Relaxed structures: YSc3InN5

In YSc3InN5, every In atom was replaced by Al or Ga. Each began in the structure of YSc3InN5, and the atoms and the lattice relaxed within its symmetry.

YSc3AlN5 (R3m), relaxed in PBEsol (VASP):
{"group": "R3m", "cell": {"a": 3.173, "c": 38.61}, "sites": [["Al", "3a", 0, 0, 0.7976], ["N", "3a", 0, 0, 0.1018], ["N", "3a", 0, 0, 0.3016], ["N", "3a", 0, 0, 0.4929], ["N", "3a", 0, 0, 0.7018], ["N", "3a", 0, 0, 0.9015], ["Sc", "3a", 0, 0, 0.0018], ["Sc", "3a", 0, 0, 0.4021], ["Sc", "3a", 0, 0, 0.6018], ["Y", "3a", 0, 0, 0.1972]]}

YSc3GaN5 (R3m), held on the lattice of YSc3InN5, relaxed in PBEsol (VASP):
{"group": "R3m", "cell": {"a": 3.258, "c": 39.407}, "sites": [["Ga", "3a", 0, 0, 0.798], ["N", "3a", 0, 0, 0.1002], ["N", "3a", 0, 0, 0.3014], ["N", "3a", 0, 0, 0.4945], ["N", "3a", 0, 0, 0.7012], ["N", "3a", 0, 0, 0.9014], ["Sc", "3a", 0, 0, 0.0018], ["Sc", "3a", 0, 0, 0.4018], ["Sc", "3a", 0, 0, 0.6019], ["Y", "3a", 0, 0, 0.1978]]}
